Relaxed structures: PbCaRu2O6

In PbCaRu2O6, a fraction x of the Ru atoms was replaced by Ti. Every composition used one cell of 10 atoms with 2 of these sites, and the atoms and the lattice relaxed.

PbCaTi2O6 (I-42m), unstable to distortion according to a learned potential, relaxed in PBE (VASP):
{"group": "I-42m", "cell": {"a": 5.503, "c": 7.932}, "sites": [["Ca", "2a", 0, 0, 0], ["O", "4c", 0, 0.5, 0], ["O", "8i", 0.2052, 0.2052, 0.2388], ["Pb", "2b", 0, 0, 0.5], ["Ti", "4d", 0, 0.5, 0.25]]}
